Relaxed structures: ZrHf3Si4

Biaxial strain was applied to ZrHf3Si4 in the (001) plane. Positive strain is tensile. Indices refer to the conventional cell of the ordered crystal (Pm). The atoms and the rest of the lattice relaxed, so that the only stress is the imposed one.

ZrHf3Si4 (Pm), -2.4% biaxial strain in the (001) plane, relaxed in PBE (GPAW):
{"group": "Pm", "cell": {"a": 5.143, "b": 3.708, "c": 7.085, "beta": 90.06}, "sites": [["Hf", "1a", 0.8747, 0, 0.1785], ["Hf", "1b", 0.1251, 0.5, 0.822], ["Hf", "1b", 0.3744, 0.5, 0.3207], ["Si", "1a", 0.1415, 0, 0.5419], ["Si", "1a", 0.3583, 0, 0.0426], ["Si", "1b", 0.6412, 0.5, 0.9584], ["Si", "1b", 0.859, 0.5, 0.457], ["Zr", "1a", 0.6258, 0, 0.6788]]}

ZrHf3Si4 (Pm), -1.2% biaxial strain in the (001) plane, relaxed in PBE (GPAW):
{"group": "Pm", "cell": {"a": 5.207, "b": 3.753, "c": 7.008, "beta": 90.07}, "sites": [["Hf", "1a", 0.8746, 0, 0.177], ["Hf", "1b", 0.1254, 0.5, 0.8234], ["Hf", "1b", 0.3741, 0.5, 0.3223], ["Si", "1a", 0.1405, 0, 0.5423], ["Si", "1a", 0.3592, 0, 0.0431], ["Si", "1b", 0.6404, 0.5, 0.958], ["Si", "1b", 0.8599, 0.5, 0.4565], ["Zr", "1a", 0.6259, 0, 0.6773]]}

ZrHf3Si4 (Pm), +1.2% biaxial strain in the (001) plane, relaxed in PBE (GPAW):
{"group": "Pm", "cell": {"a": 5.333, "b": 3.844, "c": 6.871, "beta": 90.07}, "sites": [["Hf", "1a", 0.8739, 0, 0.1744], ["Hf", "1b", 0.1263, 0.5, 0.8259], ["Hf", "1b", 0.3732, 0.5, 0.3249], ["Si", "1a", 0.1393, 0, 0.5429], ["Si", "1a", 0.3602, 0, 0.0437], ["Si", "1b", 0.6395, 0.5, 0.9576], ["Si", "1b", 0.861, 0.5, 0.4558], ["Zr", "1a", 0.6266, 0, 0.6748]]}

ZrHf3Si4 (Pm), +2.4% biaxial strain in the (001) plane, relaxed in PBE (GPAW):
{"group": "Pm", "cell": {"a": 5.396, "b": 3.89, "c": 6.807, "beta": 90.07}, "sites": [["Hf", "1a", 0.8734, 0, 0.1732], ["Hf", "1b", 0.1268, 0.5, 0.827], ["Hf", "1b", 0.3726, 0.5, 0.3261], ["Si", "1a", 0.1389, 0, 0.5431], ["Si", "1a", 0.3605, 0, 0.044], ["Si", "1b", 0.6394, 0.5, 0.9574], ["Si", "1b", 0.8613, 0.5, 0.4555], ["Zr", "1a", 0.6271, 0, 0.6737]]}

ZrHf3Si4 (Pm), +2.4% biaxial strain in the (001) plane, other dimensions held, relaxed in PBE (GPAW):
{"group": "Pm", "cell": {"a": 5.396, "b": 3.89, "c": 6.937, "beta": 90.07}, "sites": [["Hf", "1a", 0.8734, 0, 0.1746], ["Hf", "1b", 0.1268, 0.5, 0.8257], ["Hf", "1b", 0.3726, 0.5, 0.3246], ["Si", "1a", 0.1398, 0, 0.543], ["Si", "1a", 0.3595, 0, 0.0439], ["Si", "1b", 0.6402, 0.5, 0.9576], ["Si", "1b", 0.8604, 0.5, 0.4556], ["Zr", "1a", 0.6271, 0, 0.6751]]}
